Relaxed structures: Mn4AlSnC2

Films of Mn4AlSnC2 with (11-20) faces were cut to different thicknesses. Each has the bulk's composition, and bare surfaces. The in-plane lattice was held at the bulk's, and all atoms relaxed.

The (11-20) surface of Mn4AlSnC2 (P-6m2), 4.4 Å film, spin-polarized, not the ground state, relaxed in PBEsol:
24
Lattice="12.3051 0 0 0 5.0856 0 0 0 15.9358" pbc="T T F"
Sn 6.153 1.058 6.309
C 2.972 4.244 6.52
C 9.333 4.244 6.52
Al 0 2.371 6.608
Mn 3.952 2.683 6.617
Mn 8.353 2.683 6.617
Mn 1.995 0.708 6.682
Mn 10.31 0.708 6.682
C 3.016 1.691 7.968
C 9.289 1.691 7.968
Mn 1.999 3.371 7.968
Mn 10.306 3.371 7.968
Sn 6.153 3.562 7.968
Al 0 4.868 7.968
Mn 4.009 5.08 7.968
Mn 8.296 5.08 7.968
Mn 1.995 0.708 9.254
Mn 10.31 0.708 9.254
Al 0 2.371 9.328
Mn 3.952 2.683 9.319
Mn 8.353 2.683 9.319
C 2.972 4.244 9.416
C 9.333 4.244 9.416
Sn 6.153 1.058 9.627

The (11-20) surface of Mn4AlSnC2 (P-6m2), 4.4 Å film, spin-polarized, not the ground state, relaxed in r2SCAN (doubtful):
24
Lattice="12.9609 0 0 0 5.1432 0 0 0 15.9358" pbc="T T F"
Sn 6.48 1.159 6.285
Mn 1.984 0.661 6.62
Mn 10.977 0.661 6.62
Al 0 2.394 6.629
Mn 4.161 2.681 6.576
Mn 8.8 2.681 6.576
C 3.15 4.304 6.551
C 9.81 4.304 6.551
Mn 4.188 0.097 7.968
Mn 8.773 0.097 7.968
C 3.077 1.699 7.968
C 9.884 1.699 7.968
Mn 2.153 3.4 7.968
Mn 10.807 3.4 7.968
Sn 6.48 3.691 7.968
Al 0 4.8 7.968
Mn 1.984 0.661 9.316
Mn 10.977 0.661 9.316
Al 0 2.394 9.307
Mn 4.161 2.681 9.36
Mn 8.8 2.681 9.36
C 3.15 4.304 9.385
C 9.81 4.304 9.385
Sn 6.48 1.159 9.651

The (11-20) surface of Mn4AlSnC2 (P-6m2), 5.9 Å film, spin-polarized, not the ground state, relaxed in PBEsol:
32
Lattice="12.3051 0 0 0 5.0856 0 0 0 17.4038" pbc="T T F"
Sn 6.153 0.993 6.048
Mn 3.959 2.661 6.589
Mn 8.346 2.661 6.589
C 2.995 4.259 6.577
C 9.31 4.259 6.577
Al 0 2.384 6.667
Mn 1.983 0.726 6.75
Mn 10.322 0.726 6.75
Sn 6.153 3.503 7.761
Mn 4.045 0.04 7.948
Mn 8.26 0.04 7.948
C 3.061 1.708 7.988
C 9.244 1.708 7.988
Mn 2.03 3.36 7.974
Mn 10.275 3.36 7.974
Al 0 4.906 7.974
Mn 2.03 0.817 9.43
Mn 10.275 0.817 9.43
Al 0 2.364 9.43
C 3.061 4.25 9.416
C 9.244 4.25 9.416
Mn 4.045 2.583 9.455
Mn 8.26 2.583 9.455
Sn 6.153 0.961 9.642
Mn 1.983 3.269 10.654
Mn 10.322 3.269 10.654
Al 0 4.927 10.736
Mn 3.959 0.119 10.815
Mn 8.346 0.119 10.815
C 2.995 1.716 10.827
C 9.31 1.716 10.827
Sn 6.153 3.536 11.356

The (11-20) surface of Mn4AlSnC2 (P-6m2), 5.9 Å film, spin-polarized, not the ground state, relaxed in r2SCAN (doubtful):
32
Lattice="12.9609 0 0 0 5.1432 0 0 0 17.4038" pbc="T T F"
Sn 6.48 1.09 5.959
Mn 4.202 2.669 6.523
Mn 8.759 2.669 6.523
Mn 2.068 0.725 6.638
Mn 10.893 0.725 6.638
C 3.158 4.289 6.556
C 9.803 4.289 6.556
Al 0 2.361 6.8
Sn 6.48 3.636 7.661
Mn 4.237 0.051 7.929
Mn 8.724 0.051 7.929
C 3.204 1.727 7.945
C 9.757 1.727 7.945
Al 0 4.917 7.872
Mn 2.152 3.396 7.978
Mn 10.808 3.396 7.978
Mn 2.152 0.825 9.426
Mn 10.808 0.825 9.426
Al 0 2.345 9.532
Mn 4.237 2.622 9.475
Mn 8.724 2.622 9.475
C 3.204 4.299 9.458
C 9.757 4.299 9.458
Sn 6.48 1.064 9.742
Al 0 4.932 10.604
C 3.158 1.717 10.848
C 9.803 1.717 10.848
Mn 2.068 3.297 10.766
Mn 10.893 3.297 10.766
Mn 4.202 0.097 10.881
Mn 8.759 0.097 10.881
Sn 6.48 3.662 11.445

The (11-20) surface of Mn4AlSnC2 (P-6m2), 7.3 Å film, spin-polarized, not the ground state, relaxed in PBEsol:
40
Lattice="12.3051 0 0 0 5.0856 0 0 0 18.8717" pbc="T T F"
Sn 6.153 1.007 5.929
Mn 3.908 2.648 6.568
Mn 8.397 2.648 6.568
C 2.957 4.248 6.585
C 9.349 4.248 6.585
Al 0 2.405 6.722
Mn 1.97 0.718 6.762
Mn 10.335 0.718 6.762
Sn 6.153 3.495 7.627
Mn 4.036 0.027 7.942
Mn 8.269 0.027 7.942
C 3.053 1.704 8.004
C 9.252 1.704 8.004
Mn 2.034 3.371 8.031
Mn 10.271 3.371 8.031
Al 0 4.938 8.031
Mn 2.037 0.847 9.436
Mn 10.268 0.847 9.436
Sn 6.153 0.91 9.436
Al 0 2.457 9.436
Mn 4.045 2.554 9.436
Mn 8.26 2.554 9.436
C 3.085 4.256 9.436
C 9.22 4.256 9.436
Mn 2.034 3.371 10.841
Mn 10.271 3.371 10.841
Al 0 4.938 10.841
Mn 4.036 0.027 10.93
Mn 8.269 0.027 10.93
C 3.053 1.704 10.868
C 9.252 1.704 10.868
Sn 6.153 3.495 11.245
Mn 1.97 0.718 12.109
Mn 10.335 0.718 12.109
Al 0 2.405 12.149
Mn 3.908 2.648 12.304
Mn 8.397 2.648 12.304
C 2.957 4.248 12.287
C 9.349 4.248 12.287
Sn 6.153 1.007 12.943

The (11-20) surface of Mn4AlSnC2 (P-6m2), 7.3 Å film, spin-polarized, not the ground state, relaxed in r2SCAN (doubtful):
40
Lattice="12.9609 0 0 0 5.1432 0 0 0 18.8717" pbc="T T F"
Sn 6.48 1.109 5.885
Mn 4.163 2.66 6.519
Mn 8.798 2.66 6.519
C 3.124 4.286 6.558
C 9.836 4.286 6.558
Mn 2.019 0.704 6.686
Mn 10.942 0.704 6.686
Al 0 2.403 6.769
Sn 6.48 3.639 7.539
Mn 4.233 0.045 7.921
Mn 8.727 0.045 7.921
C 3.167 1.71 7.95
C 9.794 1.71 7.95
Mn 2.133 3.388 7.977
Mn 10.828 3.388 7.977
Al 0 4.939 8.004
Mn 2.131 0.813 9.436
Mn 10.83 0.813 9.436
Sn 6.48 1.019 9.436
Al 0 2.476 9.436
Mn 4.231 2.61 9.436
Mn 8.73 2.61 9.436
C 3.208 4.3 9.436
C 9.753 4.3 9.436
C 3.167 1.71 10.921
C 9.794 1.71 10.921
Mn 2.133 3.388 10.895
Mn 10.828 3.388 10.895
Al 0 4.939 10.868
Mn 4.233 0.045 10.95
Mn 8.727 0.045 10.95
Sn 6.48 3.639 11.332
Al 0 2.403 12.103
Mn 2.019 0.704 12.186
Mn 10.942 0.704 12.186
C 3.124 4.286 12.314
C 9.836 4.286 12.314
Mn 4.163 2.66 12.352
Mn 8.798 2.66 12.352
Sn 6.48 1.109 12.986
